Crystal record: Zr4Se3Te5 (Cm)

This crystal was modelled from Mo4Se3Te5 (Cm; itself made from MoTe2 by substitution) by replacing Mo by Zr.

We optimised the atoms and lattice with plane-wave r2SCAN+rVV10 in VASP, keeping the symmetry. For comparison we relaxed it with rev-vdW-DF2 (VASP).

Computing times, on virtual CPUs of a shared Intel Xeon server
Method | k-points | One run
r2SCAN+rVV10 (VASP) | 9×6×9 | 5.3 min on 16 CPUs
rev-vdW-DF2 (VASP) | 9×6×9 | 3.7 min on 16 CPUs
One run is the wall time to compute the 12-atom cell from scratch, at fixed geometry with those k-points, plus any analysis of its bands, orbitals and charges, which differs between methods.

Monoclinic, Cm (No. 8), with a = 28.590 Å, b = 3.842 Å, c = 6.650 Å, β = 102.6°
Se 2a (0.6854, 0, 0.341), 2a (0.3152, 0, 0.661), 2a (0.5661, 0, 0.228)
Zr 2a (0.3731, 0, 0.044), 2a (0.6251, 0, 0.959), 2a (0.8708, 0, 0.552), 2a (0.1262, 0, 0.440)
Te 2a (0.1917, 0, 0.844), 2a (0.9394, 0, 0.280), 2a (0.8061, 0, 0.152), 2a (0.0595, 0, 0.719), 2a (0.4414, 0, 0.779)

Property | r2SCAN+rVV10 | rev-vdW-DF2
Formation energy (eV/atom) | −1.104 | −0.935
Volume per atom (Å³) | 29.71 | 28.78

It has no band gap in r2SCAN+rVV10.